Relaxed structures: InBi4Se7

In InBi4Se7, every In atom was replaced by Sc or Ga. Each began in the structure of InBi4Se7, and the atoms and the lattice relaxed within its symmetry.

InBi4Se7 (P-3m1), relaxed in r2SCAN+rVV10:
{"group": "P-3m1", "cell": {"a": 4.15, "c": 22.812}, "sites": [["Bi", "2d", "1/3", "2/3", 0.1585], ["Bi", "2d", "1/3", "2/3", 0.4155], ["In", "1a", 0, 0, 0], ["Se", "1b", 0, 0, 0.5], ["Se", "2c", 0, 0, 0.2255], ["Se", "2d", "1/3", "2/3", 0.6525], ["Se", "2d", "1/3", "2/3", 0.929]]}

ScBi4Se7 (P-3m1), relaxed in rVV10:
{"group": "P-3m1", "cell": {"a": 4.197, "c": 22.789}, "sites": [["Bi", "2d", "1/3", "2/3", 0.1636], ["Bi", "2d", "1/3", "2/3", 0.4139], ["Sc", "1a", 0, 0, 0], ["Se", "1b", 0, 0, 0.5], ["Se", "2c", 0, 0, 0.2301], ["Se", "2d", "1/3", "2/3", 0.6564], ["Se", "2d", "1/3", "2/3", 0.9362]]}

GaBi4Se7 (P-3m1), relaxed in rVV10:
{"group": "P-3m1", "cell": {"a": 4.215, "c": 22.405}, "sites": [["Bi", "2d", "1/3", "2/3", 0.1563], ["Bi", "2d", "1/3", "2/3", 0.4123], ["Ga", "1a", 0, 0, 0], ["Se", "1b", 0, 0, 0.5], ["Se", "2c", 0, 0, 0.227], ["Se", "2d", "1/3", "2/3", 0.6589], ["Se", "2d", "1/3", "2/3", 0.9323]]}
